Crystal record: Li3AuB4C4 (P2/m)

Li3AuB4C4 was built from Li3AgB4C4 (P2/m; itself made from LiBC by substitution) by replacing Ag by Au.

We optimised the atoms and lattice with plane-wave PBE in GPAW, keeping the symmetry. For comparison we relaxed it with the machine-learned potential PET-MAD-S 1.6.

Computing times, on virtual CPUs of a shared server
Method | k-points | One run
PBE (GPAW) | 6×11×4 | 4 min on 2 CPUs
r2SCAN (VASP) | 6×11×4 | not given
PET-MAD-S 1.6 | n/a | under 1 s on 1 CPU
One run is the wall time to compute the 12-atom cell from scratch, at fixed geometry with those k-points, plus any analysis of its bands, orbitals and charges, which differs between methods.

A machine-learned potential finds that this structure, once disturbed, distorts and gains at least 68 meV per atom. The density of states is a broadened average over interpolated bands, and can be 20% or more from the value at the Fermi level itself. The formation energy's elemental references include diamond-cubic C.

Property | Method and value
Formation energy (eV/atom) | PBE gives −0.155, PET-MAD-S 1.6 gives −0.222
Volume per atom (Å³) | PBE gives 8.68, PET-MAD-S 1.6 gives 8.75
Density of states within 0.4 eV of E_F (states/eV per atom) | PBE gives 0.07

It has no band gap in PBE.

At 0 K, PET-MAD-S 1.6 finds it unstable against strain.

The crystal is monoclinic, P2/m (No. 10), with a = 4.813 Å, b = 2.757 Å, c = 7.976 Å, β = 100.1°. Its sites are Li 1a (0, 0, 0), 1c (0, 0, 1/2), 1h (1/2, 1/2, 1/2); B 2m (0.269, 0, 0.279), 2n (0.227, 1/2, 0.726); C 2m (0.605, 0, 0.282), 2n (0.105, 1/2, 0.279); Au 1e (1/2, 1/2, 0).